Relaxed structures: MnFeNi2

Biaxial strain was applied to MnFeNi2 in the (001) plane. Positive strain is tensile. Indices refer to the conventional cell of the ordered crystal (Imm2). On the tetragonal axes of the simpler crystal in which Mn and Fe aren't told apart, (001) is of the type {001}. The atoms and the rest of the lattice relaxed, so that the only stress is the imposed one.

MnFeNi2 (Imm2), +0.5% biaxial strain in the (001) plane, spin-polarized, relaxed in PBEsol (VASP):
{"group": "Imm2", "cell": {"a": 3.504, "b": 3.504, "c": 6.957}, "sites": [["Fe", "2a", 0, 0, 0.0027], ["Mn", "2b", 0, 0.5, 0.7475], ["Ni", "2a", 0, 0, 0.5], ["Ni", "2b", 0, 0.5, 0.2498]]}

MnFeNi2 (Imm2), +1% biaxial strain in the (001) plane, spin-polarized, relaxed in PBEsol (VASP):
{"group": "Imm2", "cell": {"a": 3.521, "b": 3.522, "c": 6.92}, "sites": [["Fe", "2a", 0, 0, 0.0028], ["Mn", "2b", 0, 0.5, 0.7474], ["Ni", "2a", 0, 0, 0.5], ["Ni", "2b", 0, 0.5, 0.2497]]}

MnFeNi2 (Imm2), +1.5% biaxial strain in the (001) plane, spin-polarized, relaxed in PBEsol (VASP):
{"group": "Imm2", "cell": {"a": 3.539, "b": 3.539, "c": 6.882}, "sites": [["Fe", "2a", 0, 0, 0.0029], ["Mn", "2b", 0, 0.5, 0.7474], ["Ni", "2a", 0, 0, 0.5001], ["Ni", "2b", 0, 0.5, 0.2496]]}

MnFeNi2 (Imm2), +1.5% biaxial strain in the (001) plane, other dimensions held, spin-polarized, relaxed in PBEsol (VASP):
{"group": "Imm2", "cell": {"a": 3.539, "b": 3.539, "c": 6.994}, "sites": [["Fe", "2a", 0, 0, 0.0029], ["Mn", "2b", 0, 0.5, 0.7473], ["Ni", "2a", 0, 0, 0.5001], ["Ni", "2b", 0, 0.5, 0.2497]]}
